Relaxed structures: GeF2

A uniaxial stress strained GeF2 along [010]. Positive strain is tensile. The atoms and the rest of the lattice relaxed, so that the only stress is the imposed one.

GeF2 (Pnma), -1.5% uniaxial strain along [010], relaxed in rev-vdW-DF2 (VASP):
{"group": "Pnma", "cell": {"a": 8.369, "b": 5.23, "c": 4.348}, "sites": [["F", "4a", 0, 0, 0], ["F", "4c", 0.2166, 0.75, 0.4798], ["Ge", "4c", 0.1163, 0.25, 0.2623]]}

GeF2 (Pnma), +1.5% uniaxial strain along [010], relaxed in rev-vdW-DF2 (VASP):
{"group": "Pnma", "cell": {"a": 8.311, "b": 5.39, "c": 4.308}, "sites": [["F", "4a", 0, 0, 0], ["F", "4c", 0.2166, 0.75, 0.4781], ["Ge", "4c", 0.1149, 0.25, 0.2609]]}

GeF2 (Pnma), +3% uniaxial strain along [010], relaxed in rev-vdW-DF2 (VASP):
{"group": "Pnma", "cell": {"a": 8.285, "b": 5.469, "c": 4.289}, "sites": [["F", "4a", 0, 0, 0], ["F", "4c", 0.2168, 0.75, 0.4777], ["Ge", "4c", 0.114, 0.25, 0.2603]]}

GeF2 (Pnma), +3% uniaxial strain along [010], other dimensions held, relaxed in rev-vdW-DF2 (VASP):
{"group": "Pnma", "cell": {"a": 8.338, "b": 5.469, "c": 4.328}, "sites": [["F", "4a", 0, 0, 0], ["F", "4c", 0.2181, 0.75, 0.4778], ["Ge", "4c", 0.1137, 0.25, 0.2571]]}
